Relaxed structures from a DFT study of C on Si's site in Si3N4 (P63/m)

They can include metastable forms and reference structures, such as a clean host or a free molecule. Learned potentials proposed many of the starting structures, and made any amorphous part.

A periodic cell (CN48Si35, charge +1, net moment 1 μB), relaxed in DD-RSH-CAM:
84
Lattice="3.8028 -6.5866 5.8122 -7.6055 0 5.8122 -3.8028 -6.5866 -5.8122" pbc="T T T"
N -2.798 -8.767 -2.175
N -6.154 -6.359 -2.223
N -2.42 -4.563 -2.228
N -1.505 -6.735 -0.755
Si -6.169 -5.414 -0.763
N -4.782 -4.375 -0.826
Si -3.636 -9.241 -0.733
N -5.209 -8.542 -0.735
N -9.006 -6.771 -0.714
Si -1.614 -5.007 -0.743
N -1.383 -1.98 -0.73
N -1.052 -10.97 -0.493
C -0.548 -10.612 0.726
N -2.853 -8.713 0.724
Si -6.032 -8.087 0.725
Si -8.997 -7.73 0.733
Si -1.537 -7.609 0.72
N -6.157 -6.356 0.704
N -2.433 -4.57 0.713
Si -4.021 -3.891 0.685
N -3.818 -2.183 0.692
Si -2.222 -1.546 0.72
N -7.621 -8.771 0.761
N -1.054 -10.962 1.945
Si -2.496 -12.031 2.137
Si -5.432 -11.646 2.188
N -3.835 -10.961 2.175
Si -3.635 -9.241 2.183
N -5.218 -8.551 2.189
N -9.016 -6.775 2.182
N -1.498 -6.731 2.19
Si 1.371 -5.46 2.193
Si -6.181 -5.427 2.178
Si -9.122 -5.043 2.199
Si -1.614 -5.005 2.183
N -7.543 -4.384 2.213
N -4.797 -4.398 2.164
N 0.001 -4.396 2.18
Si -7.363 -2.669 2.189
Si 0.208 -2.679 2.176
N -1.385 -1.986 2.172
Si -0.181 -10.44 3.504
N -0.004 -8.726 3.499
N -2.781 -8.76 3.612
Si 1.614 -8.087 3.626
Si -9.02 -7.722 3.639
Si -1.408 -7.708 3.615
N -6.19 -6.38 3.634
N -2.44 -4.574 3.646
N -6.58 -2.165 3.649
N -3.817 -2.176 3.637
Si -2.222 -1.513 3.616
Si -5.192 -1.138 3.643
N -6.244 -11.193 3.668
Si -7.81 -10.473 3.743
Si -6.018 -8.095 3.655
N 1.43 -6.358 3.676
Si -4.034 -3.895 3.65
N -7.63 -8.758 3.759
N -3.739 -10.97 5.039
Si -5.322 -11.632 5.063
Si -3.567 -9.255 5.079
N -5.154 -8.562 5.078
N -1.42 -6.777 5.078
Si -6.243 -5.47 5.111
Si 1.306 -5.445 5.132
Si -1.627 -5.051 5.094
N -7.61 -4.397 5.095
N -4.842 -4.423 5.123
N -0.028 -4.373 5.099
Si -7.391 -2.679 5.09
N -6.053 -11.105 6.536
N -6.927 -9.956 6.545
N -2.771 -8.762 6.537
Si -6.039 -8.301 6.548
Si -1.387 -7.725 6.536
N 1.348 -6.414 6.54
N -6.593 -2.167 6.543
N -6.267 -6.493 6.561
N -2.455 -4.611 6.554
Si -4.038 -3.902 6.584
N -5.142 -8.548 8.01
N -1.417 -6.779 7.998
N -4.829 -4.41 8.072

A periodic cell (CN48Si35), relaxed in DD-RSH-CAM:
84
Lattice="3.8028 -6.5866 5.8122 -7.6055 0 5.8122 -3.8028 -6.5866 -5.8122" pbc="T T T"
N -2.789 -8.773 -2.183
N -6.136 -6.338 -2.218
N -2.435 -4.634 -2.168
Si -6.23 -5.406 -0.75
N -4.832 -4.371 -0.785
Si -3.604 -9.255 -0.729
N -5.189 -8.55 -0.738
N -9.056 -6.776 -0.714
N -1.39 -6.834 -0.714
Si -1.592 -5.103 -0.721
N -1.374 -1.983 -0.72
N -0.902 -10.942 -0.553
C -0.172 -10.492 0.725
N -0.017 -8.979 0.721
N -7.613 -8.771 0.729
N -2.817 -8.756 0.725
Si -6.02 -8.092 0.717
Si -1.367 -7.834 0.723
Si -9.007 -7.745 0.727
N -6.192 -6.362 0.705
N -2.443 -4.647 0.721
Si -4.018 -3.909 0.699
N -3.803 -2.193 0.722
Si -2.211 -1.522 0.726
N -0.905 -10.934 2.002
Si -2.341 -11.973 2.128
Si -5.364 -11.65 2.186
N -3.764 -10.973 2.186
Si -3.602 -9.253 2.179
N -5.186 -8.549 2.173
N -9.056 -6.779 2.167
N -1.383 -6.834 2.161
Si -6.242 -5.418 2.168
Si 1.394 -5.441 2.193
Si -1.593 -5.102 2.169
Si -9.26 -5.045 2.165
N -7.646 -4.395 2.154
N -4.832 -4.395 2.169
N -0.002 -4.415 2.177
Si -7.407 -2.68 2.18
Si 0.202 -2.696 2.18
N -1.381 -1.983 2.176
N -6.219 -11.185 3.628
Si -0.182 -10.464 3.561
N -7.609 -8.763 3.624
N -2.788 -8.764 3.635
N 0.02 -8.752 3.623
Si -6.019 -8.093 3.625
Si 1.611 -8.078 3.648
Si -9 -7.74 3.622
Si -1.381 -7.745 3.636
N -6.195 -6.369 3.623
N -2.422 -4.635 3.628
Si -4.009 -3.911 3.636
N -6.594 -2.192 3.635
N -3.805 -2.18 3.644
Si -2.21 -1.495 3.618
Si -5.201 -1.15 3.642
Si -7.791 -10.475 3.698
N 1.489 -6.341 3.676
Si -5.452 -11.625 5.106
N -3.837 -10.979 5.109
Si -3.604 -9.262 5.088
N -5.191 -8.562 5.078
N -1.409 -6.795 5.088
Si -6.223 -5.453 5.099
Si 1.461 -5.387 5.138
Si -1.567 -5.067 5.086
N -7.609 -4.414 5.089
N -4.811 -4.427 5.107
N 0.034 -4.39 5.088
Si -7.401 -2.698 5.089
N -6.373 -11.112 6.542
N -2.794 -8.762 6.541
Si -6.047 -8.188 6.543
Si -1.386 -7.743 6.543
N 1.436 -6.384 6.539
N -2.4 -4.601 6.545
N -6.592 -2.201 6.541
N -6.231 -6.436 6.554
Si -3.999 -3.908 6.564
N -5.188 -8.564 8.002
N -1.416 -6.793 7.998
N -4.809 -4.407 8.034

A periodic cell (CN48Si35, charge -1, net moment 1 μB), relaxed in DD-RSH-CAM:
84
Lattice="3.8028 -6.5866 5.8122 -7.6055 0 5.8122 -3.8028 -6.5866 -5.8122" pbc="T T T"
N -2.79 -8.762 -2.178
N -2.452 -4.612 -2.152
N -6.266 -6.426 -2.124
N -0.874 -10.895 -0.662
Si -3.593 -9.264 -0.718
N -5.188 -8.578 -0.708
N -9.061 -6.785 -0.726
N -1.4 -6.825 -0.721
Si -6.221 -5.43 -0.712
Si -1.607 -5.094 -0.724
N -4.824 -4.41 -0.653
N -1.379 -1.969 -0.698
C 0.042 -10.347 0.333
N 0.035 -8.93 0.614
N -7.619 -8.775 0.723
N -2.801 -8.763 0.728
Si -6.019 -8.104 0.743
Si -1.349 -7.845 0.709
Si -9.012 -7.736 0.723
N -6.222 -6.382 0.748
N -2.426 -4.649 0.746
Si -4.01 -3.926 0.765
N -3.799 -2.204 0.761
Si -2.213 -1.503 0.756
Si -9.325 -5.008 2.149
Si -5.396 -11.671 2.163
N -3.832 -11 2.181
Si -3.575 -9.299 2.187
N -5.167 -8.554 2.184
N -9.086 -6.754 2.151
N -1.353 -6.848 2.157
Si -6.274 -5.421 2.188
Si 1.404 -5.438 2.219
Si -1.574 -5.116 2.176
N -7.676 -4.39 2.158
N -4.844 -4.423 2.21
N 0.008 -4.413 2.196
Si -7.421 -2.68 2.186
Si 0.197 -2.69 2.192
N -1.388 -1.988 2.207
Si -2.393 -11.994 2.255
N -1.138 -10.971 2.362
N -6.224 -11.192 3.597
Si -7.784 -10.46 3.626
Si -0.264 -10.504 3.645
N -7.604 -8.744 3.58
N -2.802 -8.742 3.644
Si -6.007 -8.09 3.626
Si -1.374 -7.764 3.636
Si -9.002 -7.721 3.609
N -6.216 -6.369 3.643
N -2.415 -4.658 3.633
N -6.605 -2.196 3.643
Si -5.197 -1.172 3.641
N 0.013 -8.768 3.666
Si 1.591 -8.082 3.667
N 1.503 -6.336 3.704
Si -4.013 -3.949 3.651
N -3.822 -2.23 3.655
Si -2.236 -1.537 3.659
Si -5.416 -11.63 5.057
N -3.812 -10.982 5.089
Si -3.593 -9.267 5.086
N -5.169 -8.545 5.078
N -1.403 -6.808 5.093
Si -6.24 -5.449 5.112
Si -1.551 -5.083 5.087
N -7.618 -4.408 5.103
N -4.826 -4.439 5.105
N 0.047 -4.395 5.099
Si -7.414 -2.691 5.099
Si 1.502 -5.369 5.186
N -6.334 -11.076 6.444
N -2.798 -8.768 6.548
Si -6.016 -8.143 6.535
Si -1.383 -7.76 6.546
N -2.424 -4.623 6.522
Si -4.009 -3.911 6.539
N -6.598 -2.196 6.548
N -6.217 -6.411 6.571
N 1.442 -6.37 6.589
N -5.193 -8.544 8.009
N -1.436 -6.815 7.998
N -4.811 -4.402 7.994

A periodic cell (CN48Si35, charge -2), relaxed in DD-RSH-CAM:
84
Lattice="3.8028 -6.5866 5.8122 -7.6055 0 5.8122 -3.8028 -6.5866 -5.8122" pbc="T T T"
N -2.806 -8.745 -2.175
N -2.45 -4.604 -2.159
N -6.267 -6.433 -2.121
Si -3.595 -9.277 -0.717
N -5.191 -8.578 -0.703
N -9.033 -6.802 -0.731
N -1.42 -6.814 -0.725
Si -6.215 -5.433 -0.712
Si -1.609 -5.091 -0.732
N -1.383 -1.971 -0.698
N -1.021 -10.913 -0.625
N -4.811 -4.428 -0.65
N 0.043 -8.906 0.606
N -7.615 -8.776 0.726
N -2.807 -8.763 0.726
Si -6.022 -8.104 0.75
Si -1.339 -7.859 0.695
Si -9.005 -7.739 0.725
N -2.419 -4.649 0.749
N -6.223 -6.379 0.756
Si -4.006 -3.939 0.769
N -3.801 -2.222 0.753
Si -2.221 -1.517 0.759
N -1.356 -6.856 2.149
N -9.098 -6.748 2.144
Si -9.35 -5.004 2.122
N -3.834 -11.007 2.169
Si -3.578 -9.306 2.182
N -5.164 -8.545 2.191
Si -6.283 -5.411 2.195
Si 1.453 -5.404 2.248
Si -1.563 -5.124 2.176
N -7.685 -4.387 2.158
N -4.847 -4.421 2.214
N 0.015 -4.412 2.204
Si -7.431 -2.679 2.184
Si 0.201 -2.693 2.196
N -1.391 -1.997 2.208
Si -2.394 -11.999 2.253
N -1.14 -10.985 2.366
N -6.191 -11.258 3.582
Si -0.266 -10.512 3.637
N -7.606 -8.693 3.551
N -2.803 -8.747 3.638
Si -6.013 -8.067 3.633
Si -1.375 -7.772 3.626
Si -9.008 -7.712 3.602
N -2.43 -4.675 3.627
N -6.608 -2.196 3.641
N -3.818 -2.238 3.65
Si -5.191 -1.18 3.638
N 0.008 -8.777 3.672
Si 1.58 -8.081 3.667
N -6.204 -6.343 3.656
N 1.461 -6.348 3.71
Si -4.017 -3.953 3.663
Si -2.234 -1.541 3.663
Si -7.682 -10.414 3.849
Si -5.396 -11.643 5.052
N -3.793 -10.979 5.082
Si -3.599 -9.264 5.083
N -5.158 -8.515 5.081
N -1.413 -6.82 5.087
Si -6.23 -5.43 5.131
Si -1.582 -5.094 5.087
N -7.619 -4.402 5.106
N -4.821 -4.42 5.13
N 0 -4.404 5.096
Si -7.416 -2.687 5.1
Si 1.443 -5.39 5.199
C -7.404 -10.253 5.769
N -6.325 -11.108 6.419
N -2.8 -8.774 6.548
Si -6.025 -8.118 6.535
Si -1.381 -7.776 6.537
N -2.436 -4.641 6.524
N -6.601 -2.19 6.548
N -6.195 -6.382 6.589
N 1.395 -6.397 6.603
Si -4.016 -3.914 6.605
N -5.196 -8.533 8.011
N -1.419 -6.84 7.986
Si -1.593 -5.111 7.964
N -4.777 -4.374 8.073

A periodic cell (CN48Si35, charge +1, net moment 1 μB), relaxed in DD-RSH-CAM:
84
Lattice="3.8028 -6.5866 5.8122 -7.6055 0 5.8122 -3.8028 -6.5866 -5.8122" pbc="T T T"
N -2.792 -8.773 -2.177
N -6.139 -6.339 -2.218
N -2.429 -4.628 -2.173
Si -6.224 -5.409 -0.752
N -4.828 -4.366 -0.797
Si -3.621 -9.261 -0.734
N -5.196 -8.551 -0.736
N -9.044 -6.783 -0.714
N -1.406 -6.817 -0.712
Si -1.59 -5.076 -0.721
N -1.382 -1.983 -0.727
N -0.894 -10.966 -0.532
C -0.166 -10.611 0.729
N -0.022 -8.988 0.727
N -2.838 -8.756 0.727
Si -6.022 -8.091 0.721
Si -1.469 -7.761 0.725
Si -9.004 -7.747 0.729
N -6.185 -6.364 0.704
N -2.441 -4.632 0.719
Si -4.022 -3.908 0.696
N -3.804 -2.194 0.696
Si -2.212 -1.526 0.725
N -7.612 -8.773 0.758
N -0.897 -10.96 1.986
Si -2.361 -11.988 2.128
Si -5.369 -11.658 2.181
N -3.769 -10.976 2.181
Si -3.619 -9.26 2.187
N -5.2 -8.552 2.187
N -9.042 -6.79 2.178
N -1.402 -6.815 2.161
Si -6.235 -5.42 2.164
Si 1.398 -5.419 2.206
Si -9.247 -5.059 2.172
Si -1.595 -5.072 2.171
N -7.643 -4.399 2.153
N -4.833 -4.392 2.168
N 0 -4.405 2.179
Si -7.387 -2.69 2.181
Si 0.202 -2.685 2.177
N -1.382 -1.982 2.174
Si -0.177 -10.478 3.55
N 0.018 -8.754 3.521
N -6.215 -11.193 3.632
N -2.788 -8.77 3.631
Si -6.014 -8.081 3.639
Si 1.617 -8.072 3.641
Si -9.009 -7.742 3.633
Si -1.393 -7.743 3.627
N -6.195 -6.364 3.629
N -2.424 -4.629 3.629
Si -4.011 -3.907 3.635
N -6.59 -2.189 3.634
N -3.804 -2.18 3.64
Si -2.211 -1.497 3.617
Si -5.196 -1.152 3.638
Si -7.78 -10.489 3.713
N -7.607 -8.766 3.734
N 1.481 -6.34 3.675
Si -5.44 -11.641 5.099
N -3.834 -10.982 5.107
Si -3.588 -9.274 5.088
N -5.177 -8.558 5.086
N -1.403 -6.801 5.078
Si -6.219 -5.433 5.095
Si 1.442 -5.397 5.142
Si -1.575 -5.072 5.083
N -7.607 -4.405 5.089
N -4.812 -4.415 5.108
N 0.029 -4.392 5.09
Si -7.4 -2.687 5.086
N -6.373 -11.147 6.542
N -2.788 -8.766 6.539
Si -5.951 -8.118 6.547
Si -1.383 -7.743 6.538
N 1.425 -6.389 6.539
N -2.406 -4.612 6.544
N -6.594 -2.191 6.539
N -6.211 -6.41 6.56
Si -3.998 -3.908 6.568
N -5.171 -8.558 8.001
N -1.412 -6.796 7.994
N -4.803 -4.394 8.05
